Relaxed structures: Hg5Zn2Te7

In Hg5Zn2Te7, one Hg atom in 10 (site 1 of 3) was replaced by Al or In. All runs used one cell of 28 atoms, in which the atoms and the lattice relaxed.

Hg5Zn2Te7 (F222), relaxed in r2SCAN (VASP):
{"group": "F222", "cell": {"a": 6.429, "b": 6.432, "c": 45.299}, "sites": [["Hg", "4a", 0, 0, 0], ["Hg", "8g", 0, 0, 0.2873], ["Hg", "8g", 0, 0, 0.4253], ["Te", "4c", 0.25, 0.25, 0.25], ["Te", "8h", 0.25, 0.25, 0.1122], ["Te", "8h", 0.25, 0.25, 0.5373], ["Te", "8h", 0.25, 0.25, 0.6752], ["Zn", "8g", 0, 0, 0.1437]]}

Hg5Zn2Te7 (started in F222), relaxed in PBEsol (VASP) (doubtful: it relaxed to a cell whose proportions differ from the given one's by over 8%):
{"group": "I-4m2", "cell": {"a": 4.514, "c": 44.816}, "sites": [["Hg", "2a", 0, 0, 0], ["Hg", "4e", 0, 0, 0.2872], ["Hg", "4e", 0, 0, 0.4254], ["Te", "2c", 0, 0.5, 0.25], ["Te", "4f", 0, 0.5, 0.1121], ["Te", "4f", 0, 0.5, 0.5373], ["Te", "4f", 0, 0.5, 0.6753], ["Zn", "4e", 0, 0, 0.1437]]}

Hg5Zn2Te7 (started in F222), relaxed in GAM (VASP):
{"group": "I-4m2", "cell": {"a": 4.707, "c": 46.888}, "sites": [["Hg", "2a", 0, 0, 0], ["Hg", "4e", 0, 0, 0.2872], ["Hg", "4e", 0, 0, 0.4255], ["Te", "2c", 0, 0.5, 0.25], ["Te", "4f", 0, 0.5, 0.112], ["Te", "4f", 0, 0.5, 0.5373], ["Te", "4f", 0, 0.5, 0.6752], ["Zn", "4e", 0, 0, 0.1436]]}

Hg5Zn2Te7 (started in F222), relaxed in WC (SIESTA):
{"group": "I-4m2", "cell": {"a": 4.488, "c": 44.488}, "sites": [["Hg", "2a", 0, 0, 0], ["Hg", "4e", 0, 0, 0.2872], ["Hg", "4e", 0, 0, 0.4256], ["Te", "2c", 0, 0.5, 0.25], ["Te", "4f", 0, 0.5, 0.1118], ["Te", "4f", 0, 0.5, 0.5371], ["Te", "4f", 0, 0.5, 0.6754], ["Zn", "4e", 0, 0, 0.1436]]}

Al substituting for Hg (site 1 of 3) in Hg5Zn2Te7 (F222), 1 in 10, relaxed in r2SCAN (VASP):
28
Lattice="-4.5307 4.5604 0 -4.5309 -4.5606 0 2.2655 2.2803 22.617" pbc="T T T"
Hg -4.531 0 0.012
Hg 0 0 0.018
Te -6.795 -0.155 1.839
Te -2.267 0.154 1.839
Hg -2.265 -2.28 3.339
Al -2.265 2.28 3.408
Te -4.652 -2.28 4.985
Te -4.409 2.28 4.985
Zn -4.531 0 6.459
Zn 0 0 6.459
Te -2.265 -0.066 7.853
Te -6.797 0.066 7.853
Hg -2.265 2.28 9.498
Hg -2.265 -2.28 9.703
Te -4.482 2.268 11.283
Te -0.049 2.292 11.283
Hg -4.531 0 13.014
Hg 0 0 12.96
Te -2.249 -0.004 14.706
Te -2.281 4.565 14.706
Zn -2.265 -2.28 16.123
Zn -2.265 2.28 16.118
Te -4.529 2.245 17.563
Te -0.002 2.315 17.563
Hg 0 0 19.166
Hg -4.531 0 19.323
Te -2.213 -0.002 20.98
Te -2.317 4.562 20.98

Al substituting for Hg (site 1 of 3) in Hg5Zn2Te7 (F222), 1 in 10, relaxed in PBEsol (VASP) (doubtful: it relaxed to a cell whose proportions differ from the given one's by over 8%):
28
Lattice="-4.4983 4.5212 0 -4.4982 -4.5211 0 2.2491 2.2606 22.3952" pbc="T T T"
Hg -4.498 0 0.013
Hg 0 0 0.016
Te -6.747 -0.128 1.797
Te -2.25 0.128 1.797
Hg -2.249 -2.261 3.32
Al -2.249 2.261 3.363
Te -4.602 -2.26 4.943
Te -4.394 2.26 4.943
Zn -4.498 0 6.406
Zn 0 0 6.404
Te -2.248 -0.054 7.788
Te -6.748 0.055 7.788
Hg -2.249 2.261 9.432
Hg -2.249 -2.261 9.591
Te -4.459 2.251 11.176
Te -0.039 2.27 11.176
Hg 0 0 12.841
Hg -4.498 0 12.879
Te -2.237 -0.004 14.557
Te -2.261 4.525 14.557
Zn -2.249 -2.261 15.966
Zn -2.249 2.261 15.958
Te -4.496 2.232 17.39
Te -0.002 2.29 17.39
Hg 0 0 18.994
Hg -4.498 0 19.119
Te -2.206 -0.001 20.767
Te -2.292 4.522 20.767

Al substituting for Hg (site 1 of 3) in Hg5Zn2Te7 (F222), 1 in 10, relaxed in GAM (VASP):
28
Lattice="-4.6796 4.7195 0 -4.6795 -4.7194 0 2.3398 2.3597 23.4054" pbc="T T T"
Hg -4.68 0 0.021
Hg 0 0 0.024
Te -7.019 -0.213 1.939
Te -2.34 0.213 1.939
Hg -2.34 -2.36 3.384
Al -2.34 2.36 3.557
Te -4.822 -2.36 5.13
Te -4.538 2.36 5.13
Zn -4.68 0 6.676
Zn 0 0 6.676
Te -2.339 -0.056 8.117
Te -7.02 0.056 8.117
Hg -2.34 2.36 9.861
Hg -2.34 -2.36 10.004
Te -4.65 2.355 11.671
Te -0.03 2.365 11.671
Hg -4.68 0 13.447
Hg 0 0 13.421
Te -2.332 -0.002 15.216
Te -2.347 4.722 15.216
Zn -2.34 -2.36 16.686
Zn -2.34 2.36 16.687
Te -4.679 2.337 18.187
Te 0 2.382 18.187
Hg 0 0 19.864
Hg -4.68 0 19.987
Te -2.293 -0.001 21.727
Te -2.387 4.72 21.727

Al substituting for Hg (site 1 of 3) in Hg5Zn2Te7 (F222), 1 in 10, relaxed in WC (SIESTA):
28
Lattice="-4.4793 4.5128 0 -4.479 -4.5125 0 2.2395 2.2563 22.141" pbc="T T T"
Hg -4.479 0 0.026
Hg 0 0 0.027
Te -6.718 -0.096 1.746
Te -2.24 0.096 1.746
Hg -2.24 -2.256 3.265
Al -2.24 2.256 3.296
Te -4.559 -2.256 4.89
Te -4.399 2.256 4.89
Zn -4.479 0 6.317
Zn 0 0 6.316
Te -6.719 0.038 7.718
Te -2.239 -0.038 7.718
Hg -2.24 2.256 9.355
Hg -2.24 -2.256 9.45
Te -4.456 2.251 11.053
Te -0.023 2.262 11.053
Hg -4.479 0 12.718
Hg 0 0 12.7
Te -2.233 -0.003 14.386
Te -2.246 4.516 14.386
Zn -2.24 -2.256 15.789
Zn -2.24 2.256 15.78
Te -4.477 2.24 17.214
Te -0.002 2.273 17.214
Hg 0 0 18.818
Hg -4.479 0 18.886
Te -2.212 0 20.537
Te -2.267 4.513 20.537

In substituting for Hg (site 1 of 3) in Hg5Zn2Te7 (F222), 1 in 10, relaxed in r2SCAN (VASP):
28
Lattice="-4.5424 4.5847 0 -4.5425 -4.5848 0 2.2713 2.2924 22.7731" pbc="T T T"
Te -6.814 -0.003 1.711
Te -2.271 0.002 1.711
Hg -2.271 -2.292 3.386
In -2.271 2.292 3.396
Te -4.544 -2.292 5.147
Te -4.541 2.292 5.147
Zn -4.542 0 6.602
Zn 0 0 6.602
Te -6.814 0.02 7.997
Te -2.271 -0.02 7.997
Hg -2.271 2.292 9.692
Hg -2.271 -2.292 9.757
Te -4.528 2.291 11.407
Te -0.015 2.294 11.407
Hg -4.542 0 13.096
Hg 0 0 13.09
Te -2.269 -0.001 14.811
Te -2.273 4.586 14.811
Zn -2.271 -2.292 16.215
Zn -2.271 2.292 16.213
Te -4.542 2.285 17.652
Te -0.001 2.3 17.652
Hg -4.542 0 19.334
Hg 0 0 19.3
Te -2.26 0 21.045
Te -2.282 4.585 21.045
Hg -2.271 -2.292 22.688
Hg -2.271 2.292 22.687

In substituting for Hg (site 1 of 3) in Hg5Zn2Te7 (F222), 1 in 10, relaxed in PBEsol (VASP) (doubtful: it relaxed to a cell whose proportions differ from the given one's by over 8%):
28
Lattice="-4.515 4.5402 0 -4.5148 -4.54 0 2.2574 2.27 22.52" pbc="T T T"
Te -6.772 0.011 1.673
Te -2.258 -0.011 1.673
Hg -2.257 -2.27 3.355
In -2.257 2.27 3.357
Te -4.504 -2.27 5.092
Te -4.526 2.27 5.092
Zn -4.515 0 6.53
Zn 0 0 6.529
Te -6.773 0.014 7.914
Te -2.257 -0.014 7.914
Hg -2.257 -2.27 9.641
Hg -2.257 2.27 9.597
Te -4.504 2.268 11.278
Te -0.011 2.272 11.278
Hg 0 0 12.945
Hg -4.515 0 12.953
Te -2.255 -0.001 14.638
Te -2.26 4.541 14.638
Zn -2.257 -2.27 16.036
Zn -2.257 2.27 16.033
Te -4.514 2.264 17.456
Te -0.001 2.276 17.456
Hg -4.515 0 19.125
Hg 0 0 19.098
Te -2.249 0 20.805
Te -2.266 4.541 20.805
Hg -2.257 -2.27 22.445
Hg -2.257 2.27 22.444

In substituting for Hg (site 1 of 3) in Hg5Zn2Te7 (F222), 1 in 10, relaxed in GAM (VASP):
28
Lattice="-4.7018 4.7403 0 -4.7013 -4.7397 0 2.3507 2.3699 23.5754" pbc="T T T"
Te -7.052 -0.029 1.792
Te -2.351 0.029 1.792
Hg -2.351 -2.37 3.48
In -2.351 2.37 3.527
Te -4.714 -2.37 5.304
Te -4.69 2.37 5.304
Zn -4.702 0 6.829
Zn 0 0 6.83
Te -7.052 0.02 8.267
Te -2.351 -0.019 8.267
Hg -2.351 2.37 10.043
Hg -2.351 -2.37 10.097
Te -4.691 2.369 11.8
Te -0.011 2.371 11.8
Hg 0 0 13.55
Hg -4.702 0 13.555
Te -2.349 -0.001 15.326
Te -2.353 4.741 15.326
Zn -2.351 -2.37 16.789
Zn -2.351 2.37 16.786
Te -4.701 2.363 18.282
Te -0.001 2.377 18.282
Hg -4.702 0 20.029
Hg 0 0 19.991
Te -2.337 0 21.797
Te -2.365 4.74 21.797
Hg -2.351 -2.37 23.493
Hg -2.351 2.37 23.493

In substituting for Hg (site 1 of 3) in Hg5Zn2Te7 (F222), 1 in 10, relaxed in WC (SIESTA):
28
Lattice="-4.5041 4.5146 0 -4.5037 -4.5142 0 2.2519 2.2571 22.3362" pbc="T T T"
Te -2.252 -0.06 1.587
Te -6.756 0.06 1.587
Hg -2.252 -2.257 3.304
In -2.252 2.257 3.33
Te -4.429 -2.257 5.076
Te -4.579 2.258 5.076
Zn -4.504 0 6.48
Zn 0 0 6.48
Te -6.756 -0.011 7.886
Te -2.252 0.012 7.886
Hg -2.252 -2.257 9.537
Hg -2.252 2.257 9.565
Te -4.496 -2.258 11.195
Te -4.511 2.258 11.195
Hg -4.504 0 12.843
Hg 0 0 12.846
Te -2.253 0.001 14.505
Te -2.251 4.513 14.505
Zn -2.252 -2.257 15.904
Zn -2.252 2.257 15.906
Te -4.504 2.26 17.32
Te 0 2.255 17.32
Hg -4.504 0 18.962
Hg 0 0 18.969
Te -2.256 0 20.626
Te -2.248 4.514 20.626
Hg -2.252 -2.257 22.263
Hg -2.252 2.257 22.263
